Relaxed structures: Ge2BiGaTe5

One point defect at a time was put into Ge2BiGaTe5: Ge-on-Bi antisite; Bi interstitial. The perfect cell has 36 atoms. Its lattice was held, and the atoms relaxed.

Ge2BiGaTe5 (R3m), relaxed in r2SCAN+rVV10:
{"group": "R3m", "cell": {"a": 4.171, "c": 52.316}, "sites": [["Bi", "3a", 0, 0, 0.305], ["Ga", "3a", 0, 0, 0.8968], ["Ge", "3a", 0, 0, 0.0941], ["Ge", "3a", 0, 0, 0.4966], ["Te", "3a", 0, 0, 0.0063], ["Te", "3a", 0, 0, 0.2028], ["Te", "3a", 0, 0, 0.4001], ["Te", "3a", 0, 0, 0.596], ["Te", "3a", 0, 0, 0.8022]]}

Ge2BiGaTe5 (R3m), relaxed in rVV10:
{"group": "R3m", "cell": {"a": 4.27, "c": 53.251}, "sites": [["Bi", "3a", 0, 0, 0.694], ["Ga", "3a", 0, 0, 0.1022], ["Ge", "3a", 0, 0, 0.504], ["Ge", "3a", 0, 0, 0.9079], ["Te", "3a", 0, 0, 0.1984], ["Te", "3a", 0, 0, 0.4022], ["Te", "3a", 0, 0, 0.6019], ["Te", "3a", 0, 0, 0.7963], ["Te", "3a", 0, 0, 0.9928]]}

A neutral Ge-on-Bi antisite in Ge2BiGaTe5 (R3m), 36-atom cell, relaxed in r2SCAN+rVV10:
{"group": "R3m", "cell": {"a": 8.342, "c": 52.316}, "sites": [["Bi", "9b", 0.1669, 0.3338, 0.638], ["Ga", "3a", 0, 0, 0.9004], ["Ga", "9b", 0.0003, 0.5001, 0.8968], ["Ge", "3a", 0, 0, 0.0941], ["Ge", "3a", 0, 0, 0.3071], ["Ge", "3a", 0, 0, 0.4979], ["Ge", "9b", 0.1669, 0.3337, 0.8302], ["Ge", "9b", 0.167, 0.334, 0.4274], ["Te", "3a", 0, 0, 0.006], ["Te", "3a", 0, 0, 0.2025], ["Te", "3a", 0, 0, 0.4002], ["Te", "3a", 0, 0, 0.5958], ["Te", "3a", 0, 0, 0.8024], ["Te", "9b", 0.0004, 0.5002, 0.4], ["Te", "9b", 0.0171, 0.5086, 0.0043], ["Te", "9b", 0.1669, 0.3339, 0.1359], ["Te", "9b", 0.1676, 0.3352, 0.5363], ["Te", "9b", 0.1676, 0.3352, 0.929]]}

A neutral Ge-on-Bi antisite in Ge2BiGaTe5 (R3m), 36-atom cell, relaxed in rVV10:
{"group": "R3m", "cell": {"a": 8.54, "c": 53.251}, "sites": [["Bi", "9b", 0.1667, 0.3334, 0.0276], ["Ga", "3a", 0, 0, 0.0972], ["Ga", "9b", 0.0013, 0.5007, 0.1027], ["Ge", "3a", 0, 0, 0.5025], ["Ge", "3a", 0, 0, 0.6919], ["Ge", "3a", 0, 0, 0.9081], ["Ge", "9b", 0.0005, 0.5003, 0.5038], ["Ge", "9b", 0.0009, 0.5004, 0.9081], ["Te", "3a", 0, 0, 0.1983], ["Te", "3a", 0, 0, 0.4024], ["Te", "3a", 0, 0, 0.6019], ["Te", "3a", 0, 0, 0.7966], ["Te", "3a", 0, 0, 0.9931], ["Te", "9b", 0.001, 0.5005, 0.1981], ["Te", "9b", 0.0029, 0.5014, 0.4025], ["Te", "9b", 0.0036, 0.5018, 0.7962], ["Te", "9b", 0.1669, 0.3338, 0.9355], ["Te", "9b", 0.1751, 0.3501, 0.328]]}

A neutral Bi interstitial in Ge2BiGaTe5 (R3m), 36-atom cell, relaxed in r2SCAN+rVV10:
{"group": "R3m", "cell": {"a": 8.342, "c": 52.316}, "sites": [["Bi", "3a", 0, 0, 0.2949], ["Bi", "3a", 0, 0, 0.7042], ["Bi", "9b", 0.1673, 0.3347, 0.6374], ["Ga", "3a", 0, 0, 0.8938], ["Ga", "9b", 0.1677, 0.3354, 0.2292], ["Ge", "3a", 0, 0, 0.1045], ["Ge", "3a", 0, 0, 0.4998], ["Ge", "9b", 0.0033, 0.5016, 0.4973], ["Ge", "9b", 0.0083, 0.5041, 0.0966], ["Te", "3a", 0, 0, 0.0058], ["Te", "3a", 0, 0, 0.2012], ["Te", "3a", 0, 0, 0.4012], ["Te", "3a", 0, 0, 0.5957], ["Te", "3a", 0, 0, 0.802], ["Te", "9b", 0.0036, 0.5018, 0.2002], ["Te", "9b", 0.0066, 0.5033, 0.5955], ["Te", "9b", 0.0188, 0.5094, 0.0046], ["Te", "9b", 0.1673, 0.3345, 0.1354], ["Te", "9b", 0.1745, 0.3489, 0.7369]]}

A neutral Bi interstitial in Ge2BiGaTe5 (R3m), 36-atom cell, relaxed in rVV10:
{"group": "R3m", "cell": {"a": 8.54, "c": 53.251}, "sites": [["Bi", "3a", 0, 0, 0.2958], ["Bi", "3a", 0, 0, 0.7046], ["Bi", "9b", 0.0025, 0.5012, 0.6948], ["Ga", "3a", 0, 0, 0.1055], ["Ga", "9b", 0.0031, 0.5015, 0.1035], ["Ge", "3a", 0, 0, 0.4996], ["Ge", "3a", 0, 0, 0.8955], ["Ge", "9b", 0.1686, 0.3372, 0.8367], ["Ge", "9b", 0.1716, 0.3433, 0.2387], ["Te", "3a", 0, 0, 0.1987], ["Te", "3a", 0, 0, 0.4026], ["Te", "3a", 0, 0, 0.601], ["Te", "3a", 0, 0, 0.7981], ["Te", "3a", 0, 0, 0.9929], ["Te", "9b", 0.0021, 0.5011, 0.1985], ["Te", "9b", 0.0187, 0.5094, 0.598], ["Te", "9b", 0.169, 0.338, 0.133], ["Te", "9b", 0.1704, 0.3407, 0.7362], ["Te", "9b", 0.177, 0.3541, 0.3282]]}
